Relaxed structures: Ge6SSe4Te

One point defect at a time was put into Ge6SSe4Te: Se-on-Ge antisite (site 6 of 6); Te vacancy. The perfect cell has 48 atoms. Its lattice was held, and the atoms relaxed.

Ge6SSe4Te (P3m1), relaxed in PBEsol (GPAW):
{"group": "P3m1", "cell": {"a": 3.931, "c": 19.792}, "sites": [["Ge", "1a", 0, 0, 0.0113], ["Ge", "1a", 0, 0, 0.4951], ["Ge", "1b", "1/3", "2/3", 0.1769], ["Ge", "1b", "1/3", "2/3", 0.6808], ["Ge", "1c", "2/3", "1/3", 0.329], ["Ge", "1c", "2/3", "1/3", 0.8455], ["S", "1a", 0, 0, 0.239], ["Se", "1a", 0, 0, 0.7502], ["Se", "1b", "1/3", "2/3", 0.399], ["Se", "1b", "1/3", "2/3", 0.9152], ["Se", "1c", "2/3", "1/3", 0.0813], ["Te", "1c", "2/3", "1/3", 0.5766]]}

A neutral Se-on-Ge antisite (site 6 of 6) in Ge6SSe4Te (P3m1), 48-atom cell, spin-polarized, relaxed in r2SCAN (VASP):
{"group": "P3m1", "cell": {"a": 7.879, "c": 21.353}, "sites": [["Ge", "1a", 0, 0, 0.5028], ["Ge", "1a", 0, 0, 0.9855], ["Ge", "1b", "1/3", "2/3", 0.3193], ["Ge", "1c", "2/3", "1/3", 0.1528], ["Ge", "1c", "2/3", "1/3", 0.678], ["Ge", "3d", 0.1654, 0.3307, 0.6645], ["Ge", "3d", 0.1667, 0.3334, 0.1526], ["Ge", "3d", 0.3339, 0.167, 0.3193], ["Ge", "3d", 0.3425, 0.1712, 0.8128], ["Ge", "3d", 0.5002, 0.0003, 0.5018], ["Ge", "3d", 0.5006, 0.0011, 0.9849], ["S", "1a", 0, 0, 0.7588], ["S", "3d", 0.5193, 0.0385, 0.7517], ["Se", "1a", 0, 0, 0.2575], ["Se", "1b", "1/3", "2/3", 0.0905], ["Se", "1b", "1/3", "2/3", 0.6011], ["Se", "1b", "1/3", "2/3", 0.8185], ["Se", "1c", "2/3", "1/3", 0.9208], ["Se", "3d", 0, 0.5, 0.2578], ["Se", "3d", 0.1667, 0.3334, 0.9244], ["Se", "3d", 0.3324, 0.1662, 0.0914], ["Se", "3d", 0.3353, 0.1677, 0.6049], ["Te", "1c", "2/3", "1/3", 0.4278], ["Te", "3d", 0.1666, 0.3332, 0.4292]]}

A neutral Se-on-Ge antisite (site 6 of 6) in Ge6SSe4Te (P3m1), 48-atom cell, spin-polarized, relaxed in PBEsol (GPAW) (doubtful):
{"group": "P3m1", "cell": {"a": 7.862, "c": 19.792}, "sites": [["Ge", "1a", 0, 0, 0.3233], ["Ge", "1b", "1/3", "2/3", 0.1556], ["Ge", "1b", "1/3", "2/3", 0.682], ["Ge", "1c", "2/3", "1/3", 0.5123], ["Ge", "1c", "2/3", "1/3", 0.9858], ["Ge", "3d", 0.0017, 0.5009, 0.3204], ["Ge", "3d", 0.0073, 0.5037, 0.8204], ["Ge", "3d", 0.1657, 0.3313, 0.5051], ["Ge", "3d", 0.1664, 0.3327, 0.9897], ["Ge", "3d", 0.3345, 0.1673, 0.1555], ["Ge", "3d", 0.3381, 0.1691, 0.6697], ["S", "1c", "2/3", "1/3", 0.7587], ["S", "3d", 0.1816, 0.3631, 0.753], ["Se", "1a", 0, 0, 0.085], ["Se", "1a", 0, 0, 0.5996], ["Se", "1a", 0, 0, 0.8275], ["Se", "1b", "1/3", "2/3", 0.9179], ["Se", "1c", "2/3", "1/3", 0.2502], ["Se", "3d", 0.1665, 0.3329, 0.2507], ["Se", "3d", 0.3324, 0.1662, 0.9196], ["Se", "3d", 0.5007, 0.0015, 0.0855], ["Se", "3d", 0.5013, 0.0025, 0.5995], ["Te", "1b", "1/3", "2/3", 0.4231], ["Te", "3d", 0.3358, 0.1679, 0.4241]]}

A neutral Te vacancy in Ge6SSe4Te (P3m1), 48-atom cell, relaxed in r2SCAN (VASP):
47
Lattice="7.8791 0 0 -3.9396 6.8235 0 0 0 21.3529" pbc="T T T"
Se 6.057 1.046 1.732
Se 3.907 4.475 1.944
Se -0.017 4.552 1.881
Se 1.991 1.098 2.003
Ge -0.01 2.221 3.2
Ge 1.982 5.705 3.175
Ge -1.964 5.646 3.278
Ge 3.784 2.314 3.453
Se 2.113 3.266 5.2
Se 3.903 6.805 5.379
Se -1.958 3.416 5.512
Se -0.011 6.772 5.585
Ge 1.93 1.13 6.714
Ge 3.89 4.502 6.675
Ge 5.912 1.16 6.848
Ge -0.16 4.574 7.057
Te -1.928 5.515 8.893
Te 3.838 2.281 9.124
Te 2.108 5.856 9.262
Ge -0.276 1.062 10.402
Ge 5.999 3.171 10.482
Ge -0.133 6.759 10.546
Ge 1.993 3.54 10.791
Se 3.647 4.379 12.536
Se 6.174 1.071 12.553
Se -0.072 4.604 12.982
Se 1.991 1.112 13.081
Ge 2.017 5.668 13.994
Ge -0.05 2.207 14.221
Ge 3.811 2.419 14.238
Ge -1.858 5.743 14.441
S 2.321 3.271 16.076
S -0.339 6.622 16.168
S 0.02 0.169 16.445
S -1.919 3.38 16.594
Ge 2.006 1.148 17.43
Ge 3.922 4.348 17.572
Ge -0.219 4.703 17.675
Ge 6.213 1.212 17.751
Se -1.806 5.634 19.58
Se -0.069 2.186 19.732
Se 3.93 2.342 19.742
Se 2.007 5.657 19.883
Ge -1.944 3.45 21.011
Ge 2.061 3.418 21.148
Ge -0.008 6.761 21.059
Ge 7.725 0.074 21.275

A neutral Te vacancy in Ge6SSe4Te (P3m1), 48-atom cell, relaxed in PBEsol (GPAW):
47
Lattice="7.8619 0 0 -3.931 6.8086 0 0 0 19.7922" pbc="T T T"
Se 1.963 1.096 1.692
Se 5.915 1.087 1.666
Se -0.012 4.509 1.681
Se 3.918 4.499 1.661
Ge -0.036 2.25 3.075
Ge 3.831 2.299 3.138
Ge 1.974 5.635 3.059
Ge -1.903 5.713 3.166
Se 1.983 3.345 4.917
Se 3.907 6.781 4.934
Se 5.884 3.388 4.968
Se -0.012 6.78 4.995
Ge 1.936 1.061 6.29
Ge 3.879 4.529 6.311
Ge -0.164 4.569 6.457
Ge 6.003 1.268 6.574
Te 3.889 2.25 8.391
Te -2.012 5.62 8.374
Te 2.002 5.711 8.444
Ge -0.232 0.682 9.708
Ge -1.735 3.124 9.698
Ge -0.081 6.774 9.983
Ge 2.08 3.53 10.217
Se 5.962 1.084 11.778
Se 3.866 4.495 11.757
Se 1.963 1.114 11.901
Se -0.018 4.525 11.887
Ge 2 5.625 13.208
Ge -0.042 2.246 13.267
Ge 3.818 2.353 13.268
Ge -1.812 5.784 13.39
S 2.068 3.351 14.971
S -0.135 6.719 15.004
S 0.01 0.003 15.056
S -1.936 3.384 15.073
Ge 1.981 1.131 16.291
Ge 3.894 4.526 16.29
Ge -0.119 4.597 16.338
Ge 6.069 1.23 16.372
Se -0.027 2.222 18.169
Se 3.928 2.249 18.182
Se -1.941 5.634 18.163
Se 1.973 5.641 18.186
Ge 7.779 0.024 19.634
Ge -1.956 3.392 19.59
Ge 2.061 3.454 19.636
Ge -0.034 6.795 19.578
